Relaxed structures: Co2Ni

The outermost plane of Co on both faces of a (001) film of Co2Ni was replaced by Fe, Ru or Rh. The film has 12 atoms in its cell. They relaxed, at the in-plane lattice that an earlier step gave it.

A (001) film of Co2Ni, about 10 Å thick ({100} on the underlying cubic axes), spin-polarized, relaxed in PBEsol:
12
Lattice="3.4733 0 0 0 3.4733 0 0 0 21.6049" pbc="T T F"
Ni 0 0 6.548
Co 1.737 1.737 6.549
Co 1.737 0 8.191
Co 0 1.737 8.209
Ni 0 0 9.942
Co 1.737 1.737 9.948
Co 1.737 0 11.656
Ni 0 1.737 11.663
Co 0 0 13.395
Co 1.737 1.737 13.414
Co 1.737 0 15.055
Ni 0 1.737 15.057

A (001) film of Co2Ni, about 10 Å thick ({100} on the underlying cubic axes), with Fe for the outermost Co, spin-polarized, relaxed in PBEsol:
12
Lattice="3.4733 0 0 0 3.4733 0 0 0 21.5094" pbc="T T F"
Ni 0 0 6.478
Fe 1.737 1.737 6.466
Co 1.737 0 8.161
Co 0 1.737 8.176
Ni 0 0 9.895
Co 1.737 1.737 9.891
Co 1.737 0 11.618
Ni 0 1.737 11.615
Co 0 0 13.333
Co 1.737 1.737 13.349
Fe 1.737 0 15.043
Ni 0 1.737 15.031

A (001) film of Co2Ni, about 10 Å thick ({100} on the underlying cubic axes), with Ru for the outermost Co, spin-polarized, relaxed in PBEsol:
12
Lattice="3.4733 0 0 0 3.4733 0 0 0 21.5094" pbc="T T F"
Ru 1.737 1.737 6.3
Ni 0 0 6.482
Co 1.737 0 8.158
Co 0 1.737 8.179
Ni 0 0 9.895
Co 1.737 1.737 9.897
Co 1.737 0 11.613
Ni 0 1.737 11.615
Co 0 0 13.33
Co 1.737 1.737 13.351
Ni 0 1.737 15.028
Ru 1.737 0 15.21

A (001) film of Co2Ni, about 10 Å thick ({100} on the underlying cubic axes), with Rh for the outermost Co, spin-polarized, relaxed in PBEsol:
12
Lattice="3.4733 0 0 0 3.4733 0 0 0 21.5094" pbc="T T F"
Rh 1.737 1.737 6.307
Ni 0 0 6.484
Co 1.737 0 8.158
Co 0 1.737 8.179
Ni 0 0 9.898
Co 1.737 1.737 9.888
Co 1.737 0 11.622
Ni 0 1.737 11.611
Co 0 0 13.33
Co 1.737 1.737 13.351
Ni 0 1.737 15.026
Rh 1.737 0 15.202
